Computed properties of V2MoAu (P4/nmm)

The starting structure is a calculated one from the Alexandria database (agm005660856).

How was it computed?
r2SCAN: meta-GGA DFT (our DFT code), gave the structure
HSE06: hybrid DFT (our DFT code), at the r2SCAN geometry
PBEsol: plane-wave DFT (our DFT code), relaxed for itself

Computing times, on virtual CPUs of a shared AMD EPYC server
Method | k-points | One run
r2SCAN (our DFT code) | 12×12×3 | 59 s on 1 CPU
r2SCAN (VASP) | 12×12×3 | not given
PBEsol (our DFT code) | 12×12×3 | 35 s on 1 CPU
r2SCAN+SOC (our DFT code) | 12×12×3 | 1.7 min on 2 CPUs
HSE06 (our DFT code) | 11×11×3 | 47 s on 8 CPUs
HSE03 (our DFT code) | 11×11×3 | 45 s on 8 CPUs
One run is the wall time to compute the 8-atom cell from scratch, at fixed geometry with those k-points, plus any analysis of its bands, orbitals and charges, which differs between methods.

HSE06 tends to make a metal's bands too wide and its moments too large, so a GGA is often nearer to measurement. The density of states is a broadened average over interpolated bands, and can be 20% or more from the value at the Fermi level itself.

Where are the atoms?
The crystal is tetragonal (P4/nmm). Its primitive cell in JSON:
{"lattice_angstrom": [[3.0968, 0.0, 0.0], [0.0, 3.0968, 0.0], [0.0, 0.0, 12.4024]], "species": ["V", "V", "V", "V", "Mo", "Mo", "Au", "Au"], "fractional": [[0.5, 0.0, 0.0624], [0.0, 0.5, 0.9376], [0.5, 0.0, 0.2958], [0.0, 0.5, 0.7042], [0.5, 0.0, 0.8183], [0.0, 0.5, 0.1817], [0.5, 0.0, 0.5765], [0.0, 0.5, 0.4235]]}

What is known of its stability?
At 0 K, PBEsol finds no imaginary vibration at the zone centre.

What does the calculation predict?
Formation energy (eV/atom): r2SCAN gives −0.094, PBEsol gives −0.093
Volume per atom (Å³): r2SCAN gives 14.87, PBEsol gives 14.55
Bulk modulus (GPa): PBEsol gives 214
Density of states at E_F (states/eV per atom): r2SCAN gives 0.74, HSE06 gives 0.56, PBEsol gives 0.77
Shear modulus (GPa): PBEsol gives 71

It has no band gap in r2SCAN, and the states at the Fermi level are mainly V d. It has none in HSE06 or HSE03 either. The machine-learned potential PET-OMat-S disagrees on the shear modulus, giving 51 GPa.